Relaxed structures: CaMn2Sb2

In CaMn2Sb2, one Sb atom in 12 was replaced by Sn, Pb or Bi. All runs used one cell of 30 atoms, in which the atoms and the lattice relaxed.

CaMn2Sb2 (P-3m1), spin-polarized, relaxed in PBE (VASP):
{"group": "P-3m1", "cell": {"a": 4.456, "c": 7.465}, "sites": [["Ca", "1a", 0, 0, 0], ["Mn", "2d", "1/3", "2/3", 0.3875], ["Sb", "2d", "1/3", "2/3", 0.7425]]}

Sn substituting for Sb in CaMn2Sb2 (P-3m1), 1 in 12, spin-polarized, relaxed in PBE (VASP):
{"group": "P31m", "cell": {"a": 7.688, "c": 15.029}, "sites": [["Ca", "3c", 0, 0.6679, 0.0015], ["Ca", "3c", 0, 0.6681, 0.4978], ["Mn", "1a", 0, 0, 0.1961], ["Mn", "1a", 0, 0, 0.6927], ["Mn", "2b", "1/3", "2/3", 0.1932], ["Mn", "2b", "1/3", "2/3", 0.6949], ["Mn", "3c", 0, 0.3292, 0.3062], ["Mn", "3c", 0, 0.3342, 0.806], ["Sb", "1a", 0, 0, 0.8699], ["Sb", "2b", "1/3", "2/3", 0.3694], ["Sb", "2b", "1/3", "2/3", 0.8715], ["Sb", "3c", 0, 0.3332, 0.1289], ["Sb", "3c", 0, 0.335, 0.6296], ["Sn", "1a", 0, 0, 0.3735]]}

Pb substituting for Sb in CaMn2Sb2 (P-3m1), 1 in 12, spin-polarized, relaxed in PBE (VASP):
{"group": "P31m", "cell": {"a": 7.697, "c": 15.051}, "sites": [["Ca", "3c", 0, 0.665, 0.499], ["Ca", "3c", 0, 0.6679, 0.0011], ["Mn", "1a", 0, 0, 0.1945], ["Mn", "1a", 0, 0, 0.6931], ["Mn", "2b", "1/3", "2/3", 0.1933], ["Mn", "2b", "1/3", "2/3", 0.6949], ["Mn", "3c", 0, 0.3332, 0.3048], ["Mn", "3c", 0, 0.3341, 0.8063], ["Pb", "1a", 0, 0, 0.3759], ["Sb", "1a", 0, 0, 0.8701], ["Sb", "2b", "1/3", "2/3", 0.3696], ["Sb", "2b", "1/3", "2/3", 0.8713], ["Sb", "3c", 0, 0.3338, 0.128], ["Sb", "3c", 0, 0.3343, 0.6301]]}

Bi substituting for Sb in CaMn2Sb2 (P-3m1), 1 in 12, spin-polarized, relaxed in PBE (VASP):
{"group": "P31m", "cell": {"a": 7.736, "c": 14.961}, "sites": [["Bi", "1a", 0, 0, 0.3735], ["Ca", "3c", 0, 0.6621, 0.5019], ["Ca", "3c", 0, 0.6668, 0.9996], ["Mn", "1a", 0, 0, 0.191], ["Mn", "1a", 0, 0, 0.6944], ["Mn", "2b", "1/3", "2/3", 0.1936], ["Mn", "2b", "1/3", "2/3", 0.6939], ["Mn", "3c", 0, 0.3332, 0.8067], ["Mn", "3c", 0, 0.3396, 0.3045], ["Sb", "1a", 0, 0, 0.8714], ["Sb", "2b", "1/3", "2/3", 0.3713], ["Sb", "2b", "1/3", "2/3", 0.8711], ["Sb", "3c", 0, 0.3322, 0.6296], ["Sb", "3c", 0, 0.3344, 0.1277]]}
